Crystal record: TiNbC2 (I41/amd)

This crystal was derived from TiTaC2 (I41/amd; itself made from TaC by substitution) by replacing Ta by Nb.

How was it computed?
PBEsol: plane-wave DFT, gave the structure
PET-OMAD-S: machine-learned potential, relaxed for itself
r2SCAN: meta-GGA DFT, relaxed for itself

Computing times, on virtual CPUs of a shared Intel Xeon (Granite Rapids) server
Method | k-points | One run
PBEsol | 11×11×11 | 47 s on 1 CPU
r2SCAN | 11×11×11 | 1.9 min on 1 CPU
PET-OMAD-S | n/a | under 1 s on 1 CPU
One run is the wall time to compute the 8-atom cell from scratch, at fixed geometry with those k-points, plus any analysis of its bands, orbitals and charges, which differs between methods.

The formation energy's elemental references include diamond-cubic C. The resistivity is only the part that phonons cause in a perfect, ordered crystal, by the Boltzmann equation with harmonic phonons and no thermal expansion. In tests, half of 39 compounds measured 1.2 to 2 times PBEsol's, in part from their defects. A third measured more, carbides often several times as much, and a few somewhat less. The mean over directions is the inverse of the mean conductivity, and is near a polycrystal's value.

What does the calculation predict?
Property | Method and value
Formation energy (eV/atom) | PBEsol gives −0.820, PET-OMAD-S gives −0.823, r2SCAN gives −0.910
Volume per atom (Å³) | PBEsol gives 10.48, PET-OMAD-S gives 10.47, r2SCAN gives 10.71
Resistivity from phonons at 300 K (mean over directions), in μΩ cm | PBEsol gives 16.8
Bulk modulus (GPa) | PBEsol gives 297, PET-OMAD-S gives 255, r2SCAN gives 290

It has no band gap in PBEsol, and the states at the Fermi level are mainly Nb d, Ti d and C p.

What is known of its stability?
At 0 K, PBEsol finds no imaginary vibration in a supercell of 216 atoms.

Where are the atoms?
{"space_group": "I41/amd (No. 141, origin choice 1)", "abc_angstrom": [4.375, 4.375, 8.758], "angles": [90, 90, 90], "sites": [["C", "8e", 0, 0, 0.2466], ["Ti", "4a", 0, 0, 0], ["Nb", "4b", 0, 0, 0.5]]}